Relaxed structures: Sc2Hf2Ir3

In Sc2Hf2Ir3, one Ir atom in 21 (11-fold site) was replaced by Pd or Ag. All runs used one cell of 49 atoms, in which the atoms and the lattice relaxed.

Sc2Hf2Ir3 (R-3m), relaxed in r2SCAN:
{"group": "R-3m", "cell": {"a": 4.542, "c": 22.326}, "sites": [["Hf", "6c", 0, 0, 0.3793], ["Ir", "3a", 0, 0, 0], ["Ir", "6c", 0, 0, 0.2541], ["Sc", "6c", 0, 0, 0.1289]]}

Sc2Hf2Ir3 (R-3m), relaxed in PBEsol:
{"group": "R-3m", "cell": {"a": 4.52, "c": 22.109}, "sites": [["Hf", "6c", 0, 0, 0.3795], ["Ir", "3a", 0, 0, 0], ["Ir", "6c", 0, 0, 0.2541], ["Sc", "6c", 0, 0, 0.129]]}

Sc2Hf2Ir3 (R-3m), relaxed in HSE06:
{"group": "R-3m", "cell": {"a": 4.542, "c": 22.279}, "sites": [["Hf", "6c", 0, 0, 0.3798], ["Ir", "3a", 0, 0, 0], ["Ir", "6c", 0, 0, 0.2548], ["Sc", "6c", 0, 0, 0.129]]}

Pd substituting for Ir (11-fold site) in Sc2Hf2Ir3 (R-3m), 1 in 21, relaxed in r2SCAN:
{"group": "R3", "cell": {"a": 12.016, "c": 22.4}, "sites": [["Hf", "3a", 0, 0, 0.3794], ["Hf", "3a", 0, 0, 0.6196], ["Hf", "9b", 0.0469, 0.238, 0.2872], ["Hf", "9b", 0.0485, 0.2379, 0.0454], ["Hf", "9b", 0.1418, 0.7149, 0.3786], ["Hf", "9b", 0.1425, 0.7149, 0.6207], ["Ir", "3a", 0, 0, 0.2543], ["Ir", "3a", 0, 0, 0.9997], ["Ir", "9b", 0.0474, 0.2384, 0.4127], ["Ir", "9b", 0.0475, 0.2373, 0.667], ["Ir", "9b", 0.0481, 0.2378, 0.9205], ["Ir", "9b", 0.1423, 0.7136, 0.0001], ["Ir", "9b", 0.1431, 0.715, 0.746], ["Ir", "9b", 0.1433, 0.7148, 0.2542], ["Pd", "3a", 0, 0, 0.7451], ["Sc", "3a", 0, 0, 0.129], ["Sc", "3a", 0, 0, 0.8734], ["Sc", "9b", 0.0481, 0.2377, 0.5378], ["Sc", "9b", 0.0493, 0.245, 0.796], ["Sc", "9b", 0.1421, 0.7126, 0.8713], ["Sc", "9b", 0.1431, 0.7145, 0.1289]]}

Pd substituting for Ir (11-fold site) in Sc2Hf2Ir3 (R-3m), 1 in 21, relaxed in PBEsol:
{"group": "R3", "cell": {"a": 11.956, "c": 22.166}, "sites": [["Hf", "3a", 0, 0, 0.3796], ["Hf", "3a", 0, 0, 0.6194], ["Hf", "9b", 0.0469, 0.238, 0.2871], ["Hf", "9b", 0.0485, 0.2379, 0.0456], ["Hf", "9b", 0.1419, 0.7149, 0.3789], ["Hf", "9b", 0.1425, 0.7149, 0.6205], ["Ir", "3a", 0, 0, 0.2543], ["Ir", "3a", 0, 0, 0.9996], ["Ir", "9b", 0.0474, 0.2383, 0.4127], ["Ir", "9b", 0.0475, 0.2373, 0.667], ["Ir", "9b", 0.0481, 0.2378, 0.9205], ["Ir", "9b", 0.1424, 0.7137, 0.0001], ["Ir", "9b", 0.1431, 0.7149, 0.746], ["Ir", "9b", 0.1433, 0.7148, 0.2542], ["Pd", "3a", 0, 0, 0.7451], ["Sc", "3a", 0, 0, 0.1291], ["Sc", "3a", 0, 0, 0.8731], ["Sc", "9b", 0.0481, 0.2378, 0.5377], ["Sc", "9b", 0.0492, 0.2447, 0.7961], ["Sc", "9b", 0.1421, 0.7127, 0.8712], ["Sc", "9b", 0.1431, 0.7146, 0.1291]]}

Pd substituting for Ir (11-fold site) in Sc2Hf2Ir3 (R-3m), 1 in 21, relaxed in HSE06:
{"group": "R3", "cell": {"a": 12.014, "c": 22.362}, "sites": [["Hf", "3a", 0, 0, 0.3808], ["Hf", "3a", 0, 0, 0.6201], ["Hf", "9b", 0.0482, 0.8086, 0.2876], ["Hf", "9b", 0.0483, 0.8092, 0.0465], ["Hf", "9b", 0.1421, 0.4287, 0.3799], ["Hf", "9b", 0.1441, 0.4288, 0.6208], ["Ir", "3a", 0, 0, 0.0003], ["Ir", "3a", 0, 0, 0.7449], ["Ir", "9b", 0.0468, 0.8088, 0.6665], ["Ir", "9b", 0.0482, 0.8101, 0.4117], ["Ir", "9b", 0.0484, 0.8097, 0.9214], ["Ir", "9b", 0.1423, 0.4282, 0.2548], ["Ir", "9b", 0.1432, 0.4289, 0.9997], ["Ir", "9b", 0.1437, 0.4289, 0.7455], ["Pd", "3a", 0, 0, 0.2558], ["Sc", "3a", 0, 0, 0.1264], ["Sc", "3a", 0, 0, 0.8709], ["Sc", "9b", 0.0458, 0.8087, 0.7954], ["Sc", "9b", 0.0478, 0.8097, 0.5376], ["Sc", "9b", 0.1371, 0.421, 0.8705], ["Sc", "9b", 0.1438, 0.4291, 0.1289]]}

Ag substituting for Ir (11-fold site) in Sc2Hf2Ir3 (R-3m), 1 in 21, relaxed in r2SCAN:
{"group": "R3", "cell": {"a": 12.025, "c": 22.471}, "sites": [["Ag", "3a", 0, 0, 0.2535], ["Hf", "3a", 0, 0, 0.3814], ["Hf", "3a", 0, 0, 0.6207], ["Hf", "9b", 0.0487, 0.8091, 0.046], ["Hf", "9b", 0.0492, 0.8059, 0.2889], ["Hf", "9b", 0.1418, 0.4288, 0.3797], ["Hf", "9b", 0.1446, 0.4289, 0.6218], ["Ir", "3a", 0, 0, 0.0005], ["Ir", "3a", 0, 0, 0.7456], ["Ir", "9b", 0.0469, 0.8091, 0.6667], ["Ir", "9b", 0.0484, 0.8101, 0.9208], ["Ir", "9b", 0.0485, 0.8102, 0.4125], ["Ir", "9b", 0.1421, 0.4286, 0.2541], ["Ir", "9b", 0.1436, 0.4287, 0.7461], ["Ir", "9b", 0.1445, 0.4304, 0.9992], ["Sc", "3a", 0, 0, 0.1243], ["Sc", "3a", 0, 0, 0.8711], ["Sc", "9b", 0.0447, 0.808, 0.7952], ["Sc", "9b", 0.0485, 0.8104, 0.5376], ["Sc", "9b", 0.1332, 0.4159, 0.8702], ["Sc", "9b", 0.1446, 0.4291, 0.1287]]}

Ag substituting for Ir (11-fold site) in Sc2Hf2Ir3 (R-3m), 1 in 21, relaxed in PBEsol:
{"group": "R3", "cell": {"a": 11.964, "c": 22.228}, "sites": [["Ag", "3a", 0, 0, 0.2535], ["Hf", "3a", 0, 0, 0.3817], ["Hf", "3a", 0, 0, 0.6206], ["Hf", "9b", 0.0487, 0.8091, 0.0461], ["Hf", "9b", 0.0491, 0.8061, 0.2885], ["Hf", "9b", 0.1418, 0.4287, 0.3798], ["Hf", "9b", 0.1443, 0.4288, 0.6215], ["Ir", "3a", 0, 0, 0.0005], ["Ir", "3a", 0, 0, 0.7457], ["Ir", "9b", 0.047, 0.8093, 0.6668], ["Ir", "9b", 0.0482, 0.8101, 0.9207], ["Ir", "9b", 0.0486, 0.8102, 0.4126], ["Ir", "9b", 0.1423, 0.4287, 0.254], ["Ir", "9b", 0.1437, 0.4287, 0.7461], ["Ir", "9b", 0.1444, 0.4304, 0.9993], ["Sc", "3a", 0, 0, 0.1246], ["Sc", "3a", 0, 0, 0.871], ["Sc", "9b", 0.0448, 0.8081, 0.7954], ["Sc", "9b", 0.0485, 0.8105, 0.5376], ["Sc", "9b", 0.134, 0.4169, 0.8701], ["Sc", "9b", 0.1444, 0.429, 0.1289]]}

Ag substituting for Ir (11-fold site) in Sc2Hf2Ir3 (R-3m), 1 in 21, relaxed in HSE06:
{"group": "R3", "cell": {"a": 12.023, "c": 22.444}, "sites": [["Ag", "3a", 0, 0, 0.2546], ["Hf", "3a", 0, 0, 0.382], ["Hf", "3a", 0, 0, 0.6202], ["Hf", "9b", 0.0486, 0.809, 0.0465], ["Hf", "9b", 0.0492, 0.8058, 0.2885], ["Hf", "9b", 0.1417, 0.4288, 0.3802], ["Hf", "9b", 0.1448, 0.4289, 0.6213], ["Ir", "3a", 0, 0, 0.0004], ["Ir", "3a", 0, 0, 0.7448], ["Ir", "9b", 0.0467, 0.809, 0.6667], ["Ir", "9b", 0.0485, 0.8101, 0.9215], ["Ir", "9b", 0.0486, 0.8103, 0.4117], ["Ir", "9b", 0.142, 0.4285, 0.2549], ["Ir", "9b", 0.1437, 0.4288, 0.7454], ["Ir", "9b", 0.144, 0.4298, 0.9993], ["Sc", "3a", 0, 0, 0.1241], ["Sc", "3a", 0, 0, 0.8709], ["Sc", "9b", 0.0444, 0.8079, 0.7953], ["Sc", "9b", 0.0486, 0.8106, 0.5375], ["Sc", "9b", 0.1326, 0.4151, 0.87], ["Sc", "9b", 0.1447, 0.4292, 0.1288]]}
